Relaxed structures: V8Cr

Films of V8Cr with (100) faces were cut to different thicknesses. Each has the bulk's composition, and bare surfaces. The in-plane lattice was held at the bulk's, and all atoms relaxed.

The (100) surface of V8Cr (I4/mmm), 4.4 Å film, relaxed in r2SCAN:
9
Lattice="8.9033 0 0 0 2.9552 0 0 0 15.9412" pbc="T T F"
V 0 0 6.68
V 3.011 0 6.692
V 5.892 0 6.692
V 1.488 1.478 7.971
Cr 4.452 1.478 7.971
V 7.415 1.478 7.971
V 3.011 0 9.249
V 5.892 0 9.249
V 0 0 9.262

The (100) surface of V8Cr (I4/mmm), 4.4 Å film, relaxed in PBEsol:
9
Lattice="8.8353 0 0 0 2.9327 0 0 0 15.9412" pbc="T T F"
V 0 0 6.681
V 2.986 0 6.69
V 5.85 0 6.69
V 1.48 1.466 7.971
Cr 4.418 1.466 7.971
V 7.356 1.466 7.971
V 0 0 9.26
V 2.986 0 9.251
V 5.85 0 9.251

The (100) surface of V8Cr (I4/mmm), 8.8 Å film, relaxed in r2SCAN:
18
Lattice="8.9033 0 0 0 2.9552 0 0 0 20.3588" pbc="T T F"
V 0 0 6.627
V 3.055 0 6.65
V 5.848 0 6.65
V 1.493 1.478 7.924
V 7.41 1.478 7.924
Cr 4.452 1.478 7.955
V 0 0 9.387
V 2.986 0 9.407
V 5.917 0 9.407
V 1.466 1.478 10.952
V 4.452 1.478 10.972
V 7.438 1.478 10.952
Cr 0 0 12.404
V 2.958 0 12.435
V 5.945 0 12.435
V 1.397 1.478 13.709
V 4.452 1.478 13.732
V 7.507 1.478 13.709

The (100) surface of V8Cr (I4/mmm), 8.8 Å film, relaxed in PBEsol:
18
Lattice="8.8353 0 0 0 2.9327 0 0 0 20.3588" pbc="T T F"
V 0 0 6.647
V 3.03 0 6.661
V 5.805 0 6.661
V 1.483 1.466 7.943
V 7.352 1.466 7.943
Cr 4.418 1.466 7.972
V 0 0 9.398
V 2.962 0 9.411
V 5.873 0 9.411
V 1.455 1.466 10.948
V 7.38 1.466 10.948
V 4.418 1.466 10.961
Cr 0 0 12.386
V 2.935 0 12.415
V 5.901 0 12.415
V 1.387 1.466 13.698
V 4.418 1.466 13.712
V 7.448 1.466 13.698

The (100) surface of V8Cr (I4/mmm), 13.3 Å film, relaxed in r2SCAN:
27
Lattice="8.9033 0 0 0 2.9552 0 0 0 24.7765" pbc="T T F"
V 0 0 6.612
V 3.055 0 6.634
V 5.849 0 6.634
V 1.49 1.478 7.901
Cr 4.452 1.478 7.92
V 7.413 1.478 7.901
V 0 0 9.373
V 2.982 0 9.394
V 5.922 0 9.394
V 1.445 1.478 10.949
V 4.452 1.478 10.921
V 7.459 1.478 10.949
Cr 0 0 12.388
V 2.969 0 12.388
V 5.935 0 12.388
V 1.445 1.478 13.827
V 7.459 1.478 13.827
V 4.452 1.478 13.855
V 0 0 15.404
V 2.982 0 15.383
V 5.922 0 15.383
V 1.49 1.478 16.875
Cr 4.452 1.478 16.857
V 7.413 1.478 16.875
V 3.055 0 18.142
V 5.849 0 18.142
V 0 0 18.164

The (100) surface of V8Cr (I4/mmm), 13.3 Å film, relaxed in PBEsol:
27
Lattice="8.8353 0 0 0 2.9327 0 0 0 24.7765" pbc="T T F"
V 0 0 6.651
V 3.028 0 6.664
V 5.807 0 6.664
V 1.481 1.466 7.939
V 7.354 1.466 7.939
Cr 4.418 1.466 7.958
V 0 0 9.406
V 2.959 0 9.416
V 5.876 0 9.416
V 4.418 1.466 10.933
V 1.439 1.466 10.958
V 7.397 1.466 10.958
Cr 0 0 12.388
V 2.942 0 12.388
V 5.893 0 12.388
V 1.439 1.466 13.818
V 4.418 1.466 13.844
V 7.397 1.466 13.818
V 0 0 15.371
V 2.959 0 15.361
V 5.876 0 15.361
V 1.481 1.466 16.837
Cr 4.418 1.466 16.818
V 7.354 1.466 16.837
V 0 0 18.126
V 3.028 0 18.112
V 5.807 0 18.112

The (100) surface of V8Cr (I4/mmm), 17.7 Å film, relaxed in r2SCAN:
36
Lattice="8.9033 0 0 0 2.9552 0 0 0 29.1941" pbc="T T F"
V 0 0 6.588
V 3.057 0 6.614
V 5.846 0 6.614
V 1.491 1.478 7.877
Cr 4.452 1.478 7.902
V 7.412 1.478 7.877
V 0 0 9.348
V 2.982 0 9.377
V 5.922 0 9.377
V 1.443 1.478 10.926
V 4.452 1.478 10.91
V 7.461 1.478 10.926
Cr 0 0 12.344
V 2.974 0 12.368
V 5.929 0 12.368
V 1.447 1.478 13.811
V 7.456 1.478 13.811
V 4.452 1.478 13.856
V 0 0 15.339
V 3.005 0 15.384
V 5.899 0 15.384
V 1.478 1.478 16.827
Cr 4.452 1.478 16.85
V 7.425 1.478 16.827
V 0 0 18.284
V 3.009 0 18.269
V 5.894 0 18.269
V 1.47 1.478 19.817
V 4.452 1.478 19.846
V 7.433 1.478 19.817
Cr 0 0 21.292
V 2.961 0 21.317
V 5.943 0 21.317
V 1.394 1.478 22.58
V 4.452 1.478 22.606
V 7.509 1.478 22.58

The (100) surface of V8Cr (I4/mmm), 17.7 Å film, relaxed in PBEsol:
36
Lattice="8.8353 0 0 0 2.9327 0 0 0 29.1941" pbc="T T F"
V 0 0 6.645
V 3.03 0 6.662
V 5.805 0 6.662
V 1.482 1.466 7.933
V 7.354 1.466 7.933
Cr 4.418 1.466 7.956
V 0 0 9.401
V 2.959 0 9.416
V 5.876 0 9.416
V 4.418 1.466 10.936
V 1.438 1.466 10.953
V 7.398 1.466 10.953
Cr 0 0 12.365
V 2.945 0 12.382
V 5.89 0 12.382
V 1.441 1.466 13.821
V 7.394 1.466 13.821
V 4.418 1.466 13.863
V 0 0 15.331
V 2.976 0 15.373
V 5.859 0 15.373
V 1.473 1.466 16.813
Cr 4.418 1.466 16.83
V 7.363 1.466 16.813
V 2.98 0 18.241
V 5.855 0 18.241
V 0 0 18.258
V 1.458 1.466 19.778
V 4.418 1.466 19.793
V 7.377 1.466 19.778
Cr 0 0 21.238
V 2.936 0 21.261
V 5.899 0 21.261
V 1.388 1.466 22.532
V 4.418 1.466 22.549
V 7.448 1.466 22.532
